Orthorhombic Au2TiCO from first principles

Au2TiCO was derived from Au2GeCO (Amm2; itself made from Au2PbP2 by substitution) by replacing Ge by Ti.

Method
VASP relaxed the cell in PBEsol, with PBE PAW potentials (C, O, Ti_sv, Au), a 520 eV cutoff, Gaussian smearing of 0.1 eV.

Computing times, on virtual CPUs of a shared server
Method | k-points | One run
PBEsol (VASP) | 3×12×12 | 6 min on 12 CPUs
One run is the wall time to compute the 10-atom cell from scratch, at fixed geometry with those k-points, plus any analysis of its bands, orbitals and charges, which differs between methods.

An atom moved by 3.4 Å as the cell relaxed, so its bonds may not be those that it was built with. The cell's proportions changed by 69% as it relaxed. A machine-learned potential finds that this structure, once disturbed, distorts and gains at least 525 meV per atom. The density of states is a broadened average over interpolated bands, and can be 20% or more from the value at the Fermi level itself. In a related crystal, the density of states at E_F still moved on a denser k-mesh. The formation energy's elemental references include diamond-cubic C. The spins were started parallel, and another order may lie lower.

Structure
The crystal is orthorhombic (Amm2). Its primitive cell in extended XYZ format, in Å:
10
Lattice="8.6177 0 0 0 1.2864 6.7598 0 -1.2864 6.7598" pbc="T T T"
C 2.045 0 11.432
C 6.572 0 11.432
O 5.845 0 4.13
O 2.773 0 4.13
Ti 4.309 0 2.886
Ti 0 0 8.516
Au 1.615 0 0.067
Au 4.309 0 0.362
Au 7.002 0 0.067
Au 0 0 11.055

Stability
In PBEsol it is unstable against its elements.

Properties
Formation energy (eV/atom): PBEsol gives 0.285
Spin moment per atom (μB): PBEsol gives 0.01
Volume per atom (Å³): PBEsol gives 14.99
Density of states at E_F (states/eV per atom): PBEsol gives 0.51

It has no band gap in PBEsol, and the states at the Fermi level are mainly Ti d. The machine-learned potential MACE-MPA-0 has no result, as it relaxes the crystal to another structure.